Relaxed structures: TaNO

A uniaxial stress strained TaNO along [001]. Positive strain is tensile. The atoms and the rest of the lattice relaxed, so that the only stress is the imposed one.

TaNO (C2/m), -1.6% uniaxial strain along [001], relaxed in PBEsol (VASP):
{"group": "C2/m", "cell": {"a": 13.074, "b": 3.876, "c": 6.591, "beta": 106.46}, "sites": [["N", "4i", 0.0555, 0.5, 0.8596], ["N", "4i", 0.2423, 0, 0.8516], ["O", "4i", 0.1324, 0, 0.2064], ["O", "4i", 0.1433, 0.5, 0.5051], ["Ta", "4i", 0.1002, 0.5, 0.2019], ["Ta", "4i", 0.1926, 0.5, 0.8054]]}

TaNO (C2/m), -0.8% uniaxial strain along [001], relaxed in PBEsol (VASP):
{"group": "C2/m", "cell": {"a": 13.065, "b": 3.871, "c": 6.645, "beta": 107.06}, "sites": [["N", "4i", 0.0549, 0.5, 0.8609], ["N", "4i", 0.2417, 0, 0.8522], ["O", "4i", 0.1337, 0, 0.2076], ["O", "4i", 0.1423, 0.5, 0.5055], ["Ta", "4i", 0.1014, 0.5, 0.2034], ["Ta", "4i", 0.1911, 0.5, 0.8054]]}

TaNO (C2/m), +0.8% uniaxial strain along [001], relaxed in PBEsol (VASP):
{"group": "C2/m", "cell": {"a": 13.045, "b": 3.861, "c": 6.752, "beta": 108.16}, "sites": [["N", "4i", 0.0538, 0.5, 0.8636], ["N", "4i", 0.2407, 0, 0.8532], ["O", "4i", 0.1363, 0, 0.2103], ["O", "4i", 0.1403, 0.5, 0.5062], ["Ta", "4i", 0.1035, 0.5, 0.2068], ["Ta", "4i", 0.1885, 0.5, 0.8053]]}

TaNO (C2/m), +1.6% uniaxial strain along [001], relaxed in PBEsol (VASP):
{"group": "C2/m", "cell": {"a": 13.032, "b": 3.856, "c": 6.806, "beta": 108.65}, "sites": [["N", "4i", 0.0533, 0.5, 0.8648], ["N", "4i", 0.2403, 0, 0.8537], ["O", "4i", 0.1374, 0, 0.2117], ["O", "4i", 0.1395, 0.5, 0.5065], ["Ta", "4i", 0.1045, 0.5, 0.2087], ["Ta", "4i", 0.1873, 0.5, 0.8052]]}

TaNO (C2/m), +1.6% uniaxial strain along [001], other dimensions held, relaxed in PBEsol (VASP):
{"group": "C2/m", "cell": {"a": 13.075, "b": 3.866, "c": 6.806, "beta": 107.89}, "sites": [["N", "4i", 0.0538, 0.5, 0.8645], ["N", "4i", 0.2413, 0, 0.8542], ["O", "4i", 0.136, 0, 0.2112], ["O", "4i", 0.1404, 0.5, 0.507], ["Ta", "4i", 0.1036, 0.5, 0.2089], ["Ta", "4i", 0.188, 0.5, 0.8053]]}
